Computed properties of Sc2AlB3N6 (P31m)

Sc2AlB3N6 was modelled from GaBN2 (P3m1; itself made from GaN by substitution) by replacing Ga by Al, then replacing 66.7% of the Al by Sc in an ordered pattern.

The geometry is from PBEsol (VASP, 520 eV cutoff) under symmetry constraints. Single-point runs followed with G0W0@PBEsol (VASP) and the hybrid HSE06 (Quantum ESPRESSO).

Computing times, on virtual CPUs of a shared AMD EPYC server
Method | k-points | One run
PBEsol (VASP) | 5×6×6 | not given
HSE06 (Quantum ESPRESSO) | 3×3×3 | 4.7 min on 16 CPUs
HSEsol (VASP) | 3×3×3 | not given
G0W0@PBEsol (VASP) | 3×3×3 | not given
QSGW (VASP) | 2×2×2 | not given
RPA@r2SCAN (VASP) | n/a | not given
One run is the wall time to compute the 12-atom cell from scratch, at fixed geometry with those k-points, plus any analysis of its bands, orbitals and charges, which differs between methods. The RPA's time for a cell covers about twenty starts of its program, on the primitive cell and several k-meshes, which count as one run.

A machine-learned potential finds that this structure, once disturbed, distorts and gains at least 313 meV per atom. The G0W0@PBEsol gap is rough, as its basis and k-mesh aren't fully converged.

Band gap (eV): PBEsol gives 2.27, G0W0@PBEsol gives 3.50, HSE06 gives 3.63
Formation energy (eV/atom): PBEsol gives −0.889
Volume per atom (Å³): PBEsol gives 9.38
Harmonic-mean electron mass (m_e): PBEsol gives 1.217
Harmonic-mean hole mass (m_e): PBEsol gives 1.24

In PBEsol the gap is indirect; the valence edge is mainly N p; the conduction edge is mainly Sc d. QSGW tends to overestimate gaps. The self-consistent QSGW in the program VASP gives a band gap of 4.10 eV.

At 0 K, PBEsol finds it unstable, with imaginary vibration at the zone centre (down to 199i cm⁻¹). The RPA's numerical error is about 5 meV per atom in a crystal with a clear gap and 15 in one without, or at times three times that, so it doesn't resolve smaller differences. In RPA@r2SCAN (VASP), at the PBEsol geometry and so with some strain energy, this crystal's formation energy from the elements is −0.796 eV/atom.

data_Sc2AlB3N6
_symmetry_space_group_name_H-M 'P31m'
_symmetry_Int_Tables_number 157
_cell_length_a 5.181
_cell_length_b 5.181
_cell_length_c 4.843
_cell_angle_alpha 90
_cell_angle_beta 90
_cell_angle_gamma 120
loop_
_atom_site_label
_atom_site_fract_x
_atom_site_fract_y
_atom_site_fract_z
B1 0 0.67 0.0185
N1 0.3333 0.6667 0.9277
N2 0 0 0.8876
N3 0 0.69 0.3235
Sc1 0.3333 0.6667 0.4935
Al1 0 0 0.494